Relaxed structures: Ta2O5

A uniaxial stress strained Ta2O5 along [001]. Positive strain is tensile. The atoms and the rest of the lattice relaxed, so that the only stress is the imposed one.

Ta2O5 (C2/m), relaxed in HSE06 (VASP):
{"group": "C2/m", "cell": {"a": 8.614, "b": 6.675, "c": 5.888, "beta": 131.74}, "sites": [["O", "2b", 0, 0.5, 0], ["O", "4f", 0.25, 0.25, 0.5], ["O", "4i", 0.0911, 0, 0.7754], ["Ta", "4i", 0.2196, 0, 0.62]]}

Ta2O5 (C2/m), +0.8% uniaxial strain along [001], relaxed in HSE06 (VASP):
{"group": "C2/m", "cell": {"a": 8.644, "b": 6.659, "c": 5.936, "beta": 132.02}, "sites": [["O", "2b", 0, 0.5, 0], ["O", "4f", 0.25, 0.25, 0.5], ["O", "4i", 0.0915, 0, 0.774], ["Ta", "4i", 0.2195, 0, 0.6199]]}

Ta2O5 (C2/m), +0.8% uniaxial strain along [001], relaxed in PBEsol (VASP):
{"group": "C2/m", "cell": {"a": 8.584, "b": 6.712, "c": 5.838, "beta": 131.45}, "sites": [["O", "2b", 0, 0.5, 0], ["O", "4f", 0.25, 0.25, 0.5], ["O", "4i", 0.0905, 0, 0.7791], ["Ta", "4i", 0.2187, 0, 0.6187]]}

Ta2O5 (C2/m), +0.8% uniaxial strain along [001], relaxed in r2SCAN (VASP) (doubtful: it relaxed to a cell whose proportions differ from the given one's by over 8%):
{"group": "C2/m", "cell": {"a": 8.46, "b": 6.788, "c": 5.593, "beta": 129.99}, "sites": [["O", "2b", 0, 0.5, 0], ["O", "4f", 0.25, 0.25, 0.5], ["O", "4i", 0.0891, 0, 0.7871], ["Ta", "4i", 0.2199, 0, 0.6203]]}

Ta2O5 (C2/m), +1.6% uniaxial strain along [001], relaxed in HSE06 (VASP):
{"group": "C2/m", "cell": {"a": 8.674, "b": 6.644, "c": 5.983, "beta": 132.3}, "sites": [["O", "2b", 0, 0.5, 0], ["O", "4f", 0.25, 0.25, 0.5], ["O", "4i", 0.092, 0, 0.7727], ["Ta", "4i", 0.2194, 0, 0.6198]]}

Ta2O5 (C2/m), +1.6% uniaxial strain along [001], relaxed in PBEsol (VASP):
{"group": "C2/m", "cell": {"a": 8.613, "b": 6.696, "c": 5.884, "beta": 131.72}, "sites": [["O", "2b", 0, 0.5, 0], ["O", "4f", 0.25, 0.25, 0.5], ["O", "4i", 0.091, 0, 0.7777], ["Ta", "4i", 0.2186, 0, 0.6187]]}

Ta2O5 (C2/m), +1.6% uniaxial strain along [001], relaxed in r2SCAN (VASP) (doubtful: it relaxed to a cell whose proportions differ from the given one's by over 8%):
{"group": "C2/m", "cell": {"a": 8.485, "b": 6.773, "c": 5.637, "beta": 130.24}, "sites": [["O", "2b", 0, 0.5, 0], ["O", "4f", 0.25, 0.25, 0.5], ["O", "4i", 0.0894, 0, 0.7855], ["Ta", "4i", 0.2199, 0, 0.6204]]}

Ta2O5 (C2/m), +2.4% uniaxial strain along [001], relaxed in HSE06 (VASP):
{"group": "C2/m", "cell": {"a": 8.704, "b": 6.629, "c": 6.03, "beta": 132.57}, "sites": [["O", "2b", 0, 0.5, 0], ["O", "4f", 0.25, 0.25, 0.5], ["O", "4i", 0.0924, 0, 0.7714], ["Ta", "4i", 0.2193, 0, 0.6196]]}

Ta2O5 (C2/m), +2.4% uniaxial strain along [001], relaxed in PBEsol (VASP):
{"group": "C2/m", "cell": {"a": 8.642, "b": 6.681, "c": 5.93, "beta": 131.99}, "sites": [["O", "2b", 0, 0.5, 0], ["O", "4f", 0.25, 0.25, 0.5], ["O", "4i", 0.0914, 0, 0.7764], ["Ta", "4i", 0.2185, 0, 0.6186]]}

Ta2O5 (C2/m), +2.4% uniaxial strain along [001], relaxed in r2SCAN (VASP) (doubtful: it relaxed to a cell whose proportions differ from the given one's by over 8%):
{"group": "C2/m", "cell": {"a": 8.512, "b": 6.757, "c": 5.682, "beta": 130.49}, "sites": [["O", "2b", 0, 0.5, 0], ["O", "4f", 0.25, 0.25, 0.5], ["O", "4i", 0.0897, 0, 0.784], ["Ta", "4i", 0.2198, 0, 0.6205]]}

Ta2O5 (C2/m), +2.4% uniaxial strain along [001], other dimensions held, relaxed in HSE06 (VASP):
{"group": "C2/m", "cell": {"a": 8.707, "b": 6.675, "c": 6.03, "beta": 132.42}, "sites": [["O", "2b", 0, 0.5, 0], ["O", "4f", 0.25, 0.25, 0.5], ["O", "4i", 0.0923, 0, 0.7702], ["Ta", "4i", 0.2198, 0, 0.6192]]}

Ta2O5 (C2/m), +2.4% uniaxial strain along [001], other dimensions held, relaxed in PBEsol (VASP):
{"group": "C2/m", "cell": {"a": 8.645, "b": 6.727, "c": 5.93, "beta": 131.85}, "sites": [["O", "2b", 0, 0.5, 0], ["O", "4f", 0.25, 0.25, 0.5], ["O", "4i", 0.0913, 0, 0.7752], ["Ta", "4i", 0.2189, 0, 0.618]]}

Ta2O5 (C2/m), +2.4% uniaxial strain along [001], other dimensions held, relaxed in r2SCAN (VASP) (doubtful: it relaxed to a cell whose proportions differ from the given one's by over 8%):
{"group": "C2/m", "cell": {"a": 8.518, "b": 6.803, "c": 5.682, "beta": 130.41}, "sites": [["O", "2b", 0, 0.5, 0], ["O", "4f", 0.25, 0.25, 0.5], ["O", "4i", 0.09, 0, 0.7831], ["Ta", "4i", 0.2201, 0, 0.6195]]}
